Relaxed structures: K2Te

Hydrostatic pressure was applied to K2Te. The atoms and the lattice relaxed at each pressure.

K2Te (Fm-3m), at 1 GPa, relaxed in r2SCAN (VASP):
{"group": "Fm-3m", "cell": {"a": 8.021}, "sites": [["K", "8c", 0.25, 0.25, 0.25], ["Te", "4a", 0, 0, 0]]}

K2Te (Fm-3m), at 1 GPa, relaxed in PBE (CP2K):
{"group": "Fm-3m", "cell": {"a": 8.068}, "sites": [["K", "8c", 0.25, 0.25, 0.25], ["Te", "4a", 0, 0, 0]]}

K2Te (Fm-3m), at 2 GPa, relaxed in r2SCAN (VASP):
{"group": "Fm-3m", "cell": {"a": 7.892}, "sites": [["K", "8c", 0.25, 0.25, 0.25], ["Te", "4a", 0, 0, 0]]}

K2Te (Fm-3m), at 2 GPa, relaxed in PBE (CP2K):
{"group": "Fm-3m", "cell": {"a": 7.929}, "sites": [["K", "8c", 0.25, 0.25, 0.25], ["Te", "4a", 0, 0, 0]]}

K2Te (Fm-3m), at 4 GPa, relaxed in r2SCAN (VASP):
{"group": "Fm-3m", "cell": {"a": 7.696}, "sites": [["K", "8c", 0.25, 0.25, 0.25], ["Te", "4a", 0, 0, 0]]}

K2Te (Fm-3m), at 4 GPa, relaxed in PBE (CP2K):
{"group": "Fm-3m", "cell": {"a": 7.719}, "sites": [["K", "8c", 0.25, 0.25, 0.25], ["Te", "4a", 0, 0, 0]]}
